PrNi2Cd2Al8 (Cmcm)

The starting structure is that of YFe2Al10 (Cmcm), with Y replaced by Pr, Fe replaced by Ni, and the Al on one of its sites replaced by Cd.

VASP relaxed the atoms and the lattice in PBE, with PBE PAW potentials (Al, Ni_pv, Cd, Pr_3), a 520 eV cutoff, Gaussian smearing of 0.1 eV and 4×4×3 k-points along the computed cell's own vectors. The spins are collinear and spin–orbit coupling is left out, so no moment has an orbital part. An atom's moment is the part within a sphere round it, so the atoms' moments needn't add up to the cell's.

Computing times, on virtual CPUs of a shared Intel Xeon server
Method | k-points | Work | Runs | Total CPU time
PBE (VASP) | 4×4×3 | 1 cell of 26 atoms, relaxed | 4 | 2.2 h
A total includes any relaxation, mostly from another method's geometry, and further runs for band edges, spin states, other properties or references, whose cells and meshes can differ.

The 4f electrons of Pr are frozen in the core, as in Pr³⁺, so no computed moment includes theirs. By Hund's rules the free ion has 3.2 μB, from spin and orbit together, and a crystal's field can lower that. The PBE formation energy is against the pure elements, each relaxed by the same method, and has no fitted corrections. In a test on known compounds, such values lay typically 0.05 eV per atom from measured enthalpies, and over 0.18 in one case of ten. It doesn't show whether the crystal is stable against other compounds.

The crystal is orthorhombic, Cmcm (No. 63), with a = 9.171 Å, b = 10.445 Å, c = 9.226 Å. These and the sites are of the conventional cell, and the computed one has 26 atoms.

Element | Site | Position | Spin moment in PBE, without the 4f electrons of Pr (μB)
Al | 8g | 0.2514, 0.1360, 1/4 | 0.00
Al | 8g | 0.1494, 0.3755, 1/4 | 0.00
Al | 8f | 0, 0.1663, 0.0953 | 0.00
Al | 8e | 0.2210, 0, 0 | 0.00
Ni | 8d | 1/4, 1/4, 0 | 0.00
Cd | 8f | 0, 0.6169, 0.0760 | 0.00
Pr | 4c | 0, 0.1121, 3/4 | 0.00

Property | Method and value
Net spin moment of the 26-atom cell, without the 4f electrons of Pr | PBE gives 0.00 μB
Formation energy | PBE gives −0.280 eV/atom
Volume | PBE gives 17.00 Å³ per atom

In PBE the state given has no atom with a moment of 0.1 μB or more, and no gap or one of under 0.1 eV. Its spins started with sizes of 1.5 μB on Ni. The crystal was first relaxed from a start with parallel spins, and two other patterns of signs were then tried at that geometry. Both ended with much the same moments as the first. An order that wasn't tried may lie lower. The relaxation kept the symmetry of the atoms and their starting spins. Any distortions of under 0.02 Å were then averaged out.